Relaxed structures: AlMoGeN

In AlMoGeN at 1.5 GPa, every Mo atom was replaced by Co, Zr or Hf. Each began in the structure of AlMoGeN, and the atoms and the lattice relaxed at 1.5 GPa within its symmetry.

AlMoGeN (P-6m2), at 1.5 GPa, relaxed in rev-vdW-DF2 (VASP):
{"group": "P-6m2", "cell": {"a": 2.876, "c": 15.283}, "sites": [["Al", "1d", "1/3", "2/3", 0.5], ["Al", "1e", "2/3", "1/3", 0], ["Ge", "2i", "2/3", "1/3", 0.3464], ["Mo", "2h", "1/3", "2/3", 0.1448], ["N", "2g", 0, 0, 0.2275]]}

AlCoGeN (P-6m2), at 1.5 GPa, relaxed in rev-vdW-DF2 (VASP):
{"group": "P-6m2", "cell": {"a": 2.832, "c": 14.827}, "sites": [["Al", "1d", "1/3", "2/3", 0.5], ["Al", "1e", "2/3", "1/3", 0], ["Co", "2h", "1/3", "2/3", 0.1366], ["Ge", "2i", "2/3", "1/3", 0.3412], ["N", "2g", 0, 0, 0.1909]]}

AlZrGeN (P-6m2), at 1.5 GPa, relaxed in rev-vdW-DF2 (VASP):
{"group": "P-6m2", "cell": {"a": 3.345, "c": 14.975}, "sites": [["Al", "1d", "1/3", "2/3", 0.5], ["Al", "1e", "2/3", "1/3", 0], ["Ge", "2i", "2/3", "1/3", 0.3769], ["N", "2g", 0, 0, 0.212], ["Zr", "2h", "1/3", "2/3", 0.1633]]}

AlHfGeN (P-6m2), at 1.5 GPa, relaxed in rev-vdW-DF2 (VASP):
{"group": "P-6m2", "cell": {"a": 3.265, "c": 15.641}, "sites": [["Al", "1d", "1/3", "2/3", 0.5], ["Al", "1e", "2/3", "1/3", 0], ["Ge", "2i", "2/3", "1/3", 0.3743], ["Hf", "2h", "1/3", "2/3", 0.1566], ["N", "2g", 0, 0, 0.2054]]}
